Orthorhombic Ru2RhNiAl4 from first principles

The starting structure is that of RuAl (Pm-3m), with 1/4 of the Ru replaced by Ni and 1/4 of the Ru replaced by Rh in one ordered arrangement.

The geometry is from r2SCAN (VASP, 500 eV cutoff) under symmetry constraints. Single-point runs followed with WC (GPAW). Values from PBEsol (VASP) and the machine-learned potential PET-OMat-S follow a separate relaxation.

Computing times, on virtual CPUs of a shared Intel Xeon server
Method | k-points | One run
r2SCAN (VASP) | 13×10×5 | not given
r2SCAN (GPAW) | 13×10×5 | 3.9 min on 8 CPUs
PBEsol (VASP) | 13×10×5 | not given
WC (GPAW) | 13×10×5 | 3.1 min on 4 CPUs
SCAN (GPAW) | 13×10×5 | 4.3 min on 8 CPUs
PET-OMat-S | n/a | under 1 s on 1 CPU
One run is the wall time to compute the 8-atom cell from scratch, at fixed geometry with those k-points, plus any analysis of its bands, orbitals and charges, which differs between methods.

The properties listed below are for a state with no moment on Ni. The density of states is a broadened average over interpolated bands, and can be 20% or more from the value at the Fermi level itself.

{"space_group": "Pmm2 (No. 25)", "abc_angstrom": [3.01, 4.133, 8.299], "angles": [90, 90, 90], "sites": [["Al", "1a", 0, 0, 0.9948], ["Al", "1b", 0, 0.5, 0.2491], ["Al", "1a", 0, 0, 0.5025], ["Al", "1b", 0, 0.5, 0.7519], ["Ni", "1d", 0.5, 0.5, 0.4971], ["Ru", "1d", 0.5, 0.5, 0.0038], ["Ru", "1c", 0.5, 0, 0.7393], ["Rh", "1c", 0.5, 0, 0.2615]]}

Method | Formation energy (eV/atom) | Volume per atom (Å³) | Bulk modulus (GPa) | Density of states within 0.4 eV of E_F (states/eV per atom)
r2SCAN | −0.882 | 12.90 | n/a | 0.27
PBEsol | −0.802 | 12.84 | n/a | 0.32
PET-OMat-S | −0.798 | 13.19 | 184 | n/a
WC | n/a | n/a | n/a | 0.32

It has no band gap in r2SCAN.

At 0 K, PET-OMat-S finds no imaginary vibration in a supercell of 64 atoms.